Computed properties of InAl3P2Sb2 (Pmm2)

InAl3P2Sb2 was derived from InAl3As2Sb2 (Pmm2; itself made from AlAs by substitution) by replacing As by P.

We optimised the atoms and lattice with plane-wave PBE in VASP, keeping the symmetry. We then ran G0W0@PBE (VASP) on the result. For comparison we relaxed it with the machine-learned potential PET-MAD-S 1.6.

Computing times, on virtual CPUs of a shared server
Method | k-points | One run
PBE (VASP) | 6×3×4 | 57 s on 1 CPU
r2SCAN (VASP) | 6×3×4 | 2.4 min on 1 CPU
HSE06 (VASP) | 3×2×2 | 2.3 min on 1 CPU
G0W0@PBE (VASP) | 3×2×2 | 14 min on 12 CPUs
PET-MAD-S 1.6 | n/a | under 1 s on 1 CPU
One run is the wall time to compute the 8-atom cell from scratch, at fixed geometry with those k-points, plus any analysis of its bands, orbitals and charges, which differs between methods.

The G0W0@PBE gap is rough, as its k-mesh is coarse. The formation energy's elemental references include orthorhombic P. The hardness isn't simulated, but is estimated as 0.151 times the shear modulus, by Teter's empirical rule. In tests on known covalent crystals, that was typically within 20% of the measured hardness, and at times 50% off. It leaves out the hardening of real samples by alloying, dopants and other defects.

The crystal is orthorhombic (Pmm2). Its primitive cell in extended XYZ format, in Å:
8
Lattice="4.2291 0 0 0 8.3956 0 0 0 5.9755" pbc="T T T"
Al 0 4.198 0.172
Al 2.115 6.252 2.824
Al 2.115 2.143 2.824
P 2.115 0 1.655
P 2.115 4.198 1.457
In 0 0 0.155
Sb 0 2.2 4.42
Sb 0 6.195 4.42

Property | Method and value
Band gap (eV) | PBE gives 0.42, G0W0@PBE gives 0.95
Formation energy (eV/atom) | PBE gives −0.262, PET-MAD-S 1.6 gives −0.366
Volume per atom (Å³) | PBE gives 26.52, PET-MAD-S 1.6 gives 25.92
Bulk modulus (GPa) | PBE gives 58, PET-MAD-S 1.6 gives 60
Vickers hardness estimate (GPa) | PBE gives 4.9, PET-MAD-S 1.6 gives 4.7

In PBE the gap is direct; the valence edge is mainly Sb p; the conduction edge is mainly P s and Al s.

At 0 K, PBE finds no imaginary vibration at the zone centre.